Relaxed structures: Y3Sc3InN7

In Y3Sc3InN7, every In atom was replaced by Al or Ga. Each began in the structure of Y3Sc3InN7, and the atoms and the lattice relaxed within its symmetry.

Y3Sc3GaN7 (R3m), held on the lattice of Y3Sc3InN7, relaxed in PBE (VASP):
{"group": "R3m", "cell": {"a": 3.347, "c": 56.731}, "sites": [["Ga", "3a", 0, 0, 0.8568], ["N", "3a", 0, 0, 0.0722], ["N", "3a", 0, 0, 0.2113], ["N", "3a", 0, 0, 0.3594], ["N", "3a", 0, 0, 0.5022], ["N", "3a", 0, 0, 0.6413], ["N", "3a", 0, 0, 0.785], ["N", "3a", 0, 0, 0.9285], ["Sc", "3a", 0, 0, 0.2849], ["Sc", "3a", 0, 0, 0.4285], ["Sc", "3a", 0, 0, 0.7159], ["Y", "3a", 0, 0, 0.0004], ["Y", "3a", 0, 0, 0.1441], ["Y", "3a", 0, 0, 0.5694]]}
